Sr3VBiO8 (R3m)

This crystal was derived from Sr3V2O8 (R-3m) by replacing 50% of the V by As in an ordered pattern, then replacing As by Bi.

How was it computed?
r2SCAN: meta-GGA DFT (our DFT code), gave the structure
HSE06: hybrid DFT (our DFT code), relaxed for itself
PBEsol: plane-wave DFT (our DFT code), relaxed for itself

Computing times, on virtual CPUs of a shared AMD EPYC server
Method | k-points | One run
r2SCAN (our DFT code) | 5×5×5 | 59 s on 1 CPU
PBEsol (our DFT code) | 5×5×5 | 43 s on 1 CPU
TM (VASP) | 5×5×5 | not given
r2SCAN+D3(BJ)-ATM (our DFT code) | 5×5×5 | 42 s on 1 CPU
HISS (our DFT code) | 3×3×3 | 95 s on 1 CPU
HSE06 (our DFT code) | 3×3×3 | 90 s on 1 CPU
One run is the wall time to compute the 13-atom cell from scratch, at fixed geometry with those k-points, plus any analysis of its bands, orbitals and charges, which differs between methods. Semilocal runs correct the energies, forces and stresses of HISS (our DFT code) and HSE06 (our DFT code) for a coarse k-mesh, and a single run's time leaves them out.

A machine-learned potential finds that this structure, once disturbed, distorts and gains at least 34 meV per atom. Spin-orbit coupling is left out of the properties listed below, though the crystal holds Bi. The HSE06 k-mesh is coarse, which can put its gap about 0.05 eV off.

What does the calculation predict?
Property | Method and value
Band gap (eV) | r2SCAN gives 2.23, HSE06 gives 3.46, PBEsol gives 1.62
Formation energy (eV/atom) | r2SCAN gives −2.478, HSE06 gives −2.299, PBEsol gives −2.322
Volume per atom (Å³) | r2SCAN gives 15.54, HSE06 gives 15.60, PBEsol gives 15.30
Harmonic-mean electron mass (m_e) | r2SCAN gives 0.397, HSE06 gives 0.427, PBEsol gives 0.330

In r2SCAN the gap is nearly direct; the valence edge is mainly O p; the conduction edge is mainly O p and Bi s. The hybrid HISS in our DFT code disagrees on the band gap, giving 4.53 eV.

What is known of its stability?
At 0 K, r2SCAN finds it unstable, with imaginary vibration at the zone centre (down to 171i cm⁻¹).

Where are the atoms?
data_Sr3VBiO8
_symmetry_space_group_name_H-M 'R3m'
_symmetry_Int_Tables_number 160
_cell_length_a 5.884
_cell_length_b 5.884
_cell_length_c 20.215
_cell_angle_alpha 90
_cell_angle_beta 90
_cell_angle_gamma 120
loop_
_atom_site_label
_atom_site_fract_x
_atom_site_fract_y
_atom_site_fract_z
O1 0 0 0.688
O2 0 0 0.3205
O3 0.1739 0.3479 0.1008
O4 0.5187 0.0375 0.2307
Bi1 0 0 0.5916
V1 0 0 0.4049
Sr1 0 0 0.0031
Sr2 0 0 0.8
Sr3 0 0 0.1974